Computed properties of La2Fe2CoPtB4 (C222)

This crystal was built from LaFeCoB2 (I-4m2) by replacing 50% of the Co by Pt in an ordered pattern.

How was it computed?
The geometry is from r2SCAN (500 eV cutoff) under symmetry constraints. Values from the hybrid HSE06, PBEsol and the machine-learned potential SevenNet-l3i5 follow a separate relaxation.

Computing times, on virtual CPUs of a shared Intel Xeon server
Method | k-points | One run
r2SCAN | 6×6×6 | 3 min on 1 CPU
PBEsol | 6×6×6 | 1.8 min on 1 CPU
r2SCAN+rVV10 | 6×6×6 | 1.9 min on 1 CPU
HSEsol | 6×6×6 | 2.9 min on 4 CPUs
HSE06 | 6×6×6 | 3.1 min on 4 CPUs
SevenNet-l3i5 | n/a | under 1 s on 1 CPU
One run is the wall time to compute the 10-atom cell from scratch, at fixed geometry with those k-points, plus any analysis of its bands, orbitals and charges, which differs between methods.

The properties listed below are for a state with no moment on Co or Fe. HSE06 tends to make a metal's bands too wide and its moments too large, so a GGA is often nearer to measurement. The density of states is a broadened average over interpolated bands, and can be 20% or more from the value at the Fermi level itself. A review of the runs doubts the density of states, as the average over energy may be far from the value at the Fermi level itself, and can even change the other way.

Where are the atoms?
The crystal is orthorhombic (C222). Its primitive cell in POSCAR format:
La2Fe2CoPtB4
1.0
3.7139 3.7139 0
3.7158 -3.7158 0
-1.857 -1.857 -5.1078
B Fe Pt Co La
4 2 1 1 2
Direct
0.6843 0.987 0.342
0.1576 0.513 0.342
0.8424 0.513 0.658
0.3157 0.987 0.658
0 0.25 0.5
0.5 0.75 0.5
0.5 0.25 0.5
0 0.75 0.5
0 0.9939 0
0.5 0.5061 0

What is known of its stability?
At 0 K, PBEsol finds no imaginary vibration at the zone centre. Its r2SCAN energy of mixing from LaFeCoB2 and LaFePtB2 in the I-4m2 structure is −9 meV/atom.

What does the calculation predict?
Property | r2SCAN | HSE06 | PBEsol | SevenNet-l3i5
Formation energy (eV/atom) | −0.402 | −0.211 | −0.499 | −0.454
Volume per atom (Å³) | 14.10 | 13.96 | 13.70 | 14.63
Bulk modulus (GPa) | 140 | 142 | 142 | 109
Density of states within 0.4 eV of E_F (states/eV per atom) | 0.43 | 0.25 | 0.49 | n/a
Shear modulus (GPa) | 81 | 92 | 83 | 49
Debye temperature from elasticity (K) | 435 | 459 | 436 | 343

It has no band gap in r2SCAN. It has none in HSEsol or HSE06 either.